Computed properties of Mn4Co8SiGe3 (Pm-3m)

Mn4Co8SiGe3 was modelled from MnCo2Si (Fm-3m) by replacing 75% of the Si by Ge in an ordered pattern.

Structure relaxed by PBEsol in the program VASP.

Computing times, on virtual CPUs of a shared AMD EPYC server
Method | k-points | One run
PBEsol (VASP) | 6×6×6 | not given
PBEsol+DMFT (w2dynamics) | 8×8×8 | 12 min on 16 CPUs
One run is the wall time to compute the 16-atom cell from scratch, at fixed geometry with those k-points, plus any analysis of its bands, orbitals and charges, which differs between methods. DMFT's k-points and times are for primitive cells, which can have fewer atoms, and one run covers its bands and all the iterations of its loop.

The formation energy's elemental references include antiferromagnetic fcc Mn. The orbital moments come from the runs for the magnetic anisotropy, which add spin-orbit coupling to each method's collinear density on a finer k-mesh than the one listed (in the first method, 8×8×8), with the spins along a cube axis. The element is Mn. Such a moment is a mean over its atoms, is positive along an atom's spin, and counts only what lies near the atom, in a way that differs between programs. In tests, PBEsol's were about right for Ni, but 25 to 40% below the measured ones for Fe and Co. The density of states is a broadened average over interpolated bands, and can be 20% or more from the value at the Fermi level itself. The spins were started parallel, and another order may lie lower.

The crystal is cubic (Pm-3m). Its primitive cell in fractional coordinates:
a, b, c = 5.63, 5.63, 5.63 Å; α, β, γ = 90°, 90°, 90°
Ge 0.5 0.5 0.5
Ge 0.5 0 0
Ge 0 0.5 0
Si 0 0 0.5
Mn 0 0 0
Mn 0 0.5 0.5
Mn 0.5 0 0.5
Mn 0.5 0.5 0
Co 0.2468 0.2468 0.2532
Co 0.2468 0.7532 0.7468
Co 0.7532 0.2468 0.7468
Co 0.7532 0.7532 0.2532
Co 0.7532 0.7532 0.7468
Co 0.7532 0.2468 0.2532
Co 0.2468 0.7532 0.2532
Co 0.2468 0.2468 0.7468

Formation energy (eV/atom): PBEsol gives −0.331
Spin moment per atom (μB): PBEsol gives 1.25
Volume per atom (Å³): PBEsol gives 11.15
Orbital moment of the most magnetic element (μB): PBEsol gives 0.015
Density of states within 0.4 eV of E_F (states/eV per atom): PBEsol gives 0.40

It has no band gap in PBEsol, and the states at the Fermi level are mainly Co d and Mn d. Dynamical mean-field theory (PBEsol+DMFT in w2dynamics; U = 7.3 eV and J = 0.88 eV on Co d; U = 6 eV and J = 0.76 eV on Mn d) describes the paramagnet at 600 K. Such results depend on U and J. The paramagnet is a bad metal, in which d electrons of Mn scatter too strongly to form quasiparticles, so it has no mass enhancement. It has unscreened d moments of up to 3.4 μB.